Relaxed structures: V3InO6

In V3InO6, the spins of the V atoms were started parallel, alternating in sign from one plane of V to the next, or absent. The atoms, the lattice and the sizes of the moments relaxed in each state.

V3InO6 (R3), spins ferromagnetic, relaxed in PBE (Quantum ESPRESSO):
{"group": "R3", "cell": {"a": 6.058, "c": 21.744}, "sites": [["In", "3a", 0, 0, 0.5472], ["O", "9b", 0.0026, 0.4983, 0.7445], ["O", "9b", 0.1632, 0.8125, 0.5958], ["V", "3a", 0, 0, 0.0655], ["V", "3a", 0, 0, 0.4219], ["V", "3a", 0, 0, 0.9446]]}

V3InO6 (started in R3), spins alternating (10-10) planes, relaxed in PBE (Quantum ESPRESSO):
20
Lattice="6.0381 -0.0003 0.0001 -0.0003 7.2522 3.4908 0.0005 -7.2737 7.0266" pbc="T T T"
O 1.491 1.706 0.83
O 4.555 1.708 0.839
O 0.017 -1.522 1.7
V 3.02 1.927 1.719
In 0 -2.614 3.524
O 3.015 1.642 3.486
V 6.036 6.052 3.528
O 1.574 -1.556 4.485
O 4.445 -1.558 4.454
V 3.02 1.413 5.218
V 3.019 -1.211 5.296
O 1.535 1.697 6.098
O 4.51 1.696 6.09
V 0.002 -5.85 6.986
O 3.036 -1.533 6.959
V 0.001 1.916 6.978
O 6.034 1.631 8.745
In 3.019 -2.625 8.782
O 1.425 -1.569 9.712
O 4.591 -1.567 9.745

V3InO6 (R3), no spin, relaxed in PBE (Quantum ESPRESSO):
{"group": "R3", "cell": {"a": 6.05, "c": 21.514}, "sites": [["In", "3a", 0, 0, 0.4529], ["O", "9b", 0.0005, 0.4989, 0.2562], ["O", "9b", 0.0165, 0.5149, 0.7371], ["V", "3a", 0, 0, 0.0545], ["V", "3a", 0, 0, 0.5787], ["V", "3a", 0, 0, 0.934]]}
